Relaxed structures: RuAl

In RuAl, one Al atom in 16 was replaced by Si or Hg. All runs used one cell of 32 atoms, in which the atoms and the lattice relaxed.

Si substituting for Al in RuAl (Pm-3m), 1 in 16, relaxed in LDA (VASP):
{"group": "Fm-3m", "cell": {"a": 11.813}, "sites": [["Al", "4b", 0, 0, 0.5], ["Al", "8c", 0.25, 0.25, 0.25], ["Al", "24d", 0, 0.25, 0.25], ["Al", "24e", 0, 0, 0.2529], ["Ru", "32f", 0.1226, 0.1226, 0.1226], ["Ru", "32f", 0.1257, 0.1257, 0.3743], ["Si", "4a", 0, 0, 0]]}

Hg substituting for Al in RuAl (Pm-3m), 1 in 16, relaxed in LDA (VASP):
{"group": "Fm-3m", "cell": {"a": 11.901}, "sites": [["Al", "4b", 0, 0, 0.5], ["Al", "8c", 0.25, 0.25, 0.25], ["Al", "24d", 0, 0.25, 0.25], ["Al", "24e", 0, 0, 0.2527], ["Hg", "4a", 0, 0, 0], ["Ru", "32f", 0.1254, 0.1254, 0.3746], ["Ru", "32f", 0.1273, 0.1273, 0.1273]]}
